Monoclinic Y3Sc2InN6 from first principles

The starting structure is that of ScN (Fm-3m), with 1/2 of the Sc replaced by Y and 1/6 of the Sc replaced by In in one ordered arrangement.

Method
The geometry is from PBEsol (VASP, 520 eV cutoff) under symmetry constraints. Values from the machine-learned potential PET-OMat-S follow a separate relaxation.

Computing times, on virtual CPUs of a shared server
Method | k-points | One run
PBEsol (VASP) | 7×4×7 | 5.2 min on 2 CPUs
PET-OMat-S | n/a | under 1 s on 1 CPU
One run is the wall time to compute the 12-atom cell from scratch, at fixed geometry with those k-points, plus any analysis of its bands, orbitals and charges, which differs between methods.

Structure
The crystal is monoclinic (Cm). Its primitive cell in POSCAR format:
Y3Sc2InN6
1.0
0 0 -3.3316
0.027 -5.7887 0
-8.0652 -2.8942 1.6658
N Sc Y In
6 2 3 1
Direct
0.085 0.5975 0.1701
0.582 0.06 0.164
0.7472 0.2572 0.4944
0.2475 0.7487 0.4949
0.4203 0.9225 0.8406
0.9212 0.408 0.8424
0.0026 0.991 0.0052
0.6641 0.6709 0.3281
0.1616 0.1731 0.3232
0.3349 0.334 0.6697
0.8341 0.8331 0.6682
0.4995 0.5041 0.9991

Y has 6 N at 2.34 to 2.42 Å; Sc has 6 N at 2.22 to 2.35 Å; In has 6 N at 2.32 to 2.49 Å.

Properties
Band gap (eV): PBEsol gives 0.55
Formation energy (eV/atom): PBEsol gives −1.572, PET-OMat-S gives −1.468
Volume per atom (Å³): PBEsol gives 12.98, PET-OMat-S gives 13.39
Bulk modulus (GPa): PET-OMat-S gives 165
Harmonic-mean electron mass (m_e): PBEsol gives 0.308
Harmonic-mean hole mass (m_e): PBEsol gives 0.54

In PBEsol the gap is indirect; the valence edge is mainly N p; the conduction edge is mainly Y d and Sc d.

Stability
At 0 K, PET-OMat-S finds no imaginary vibration in a supercell of 24 atoms.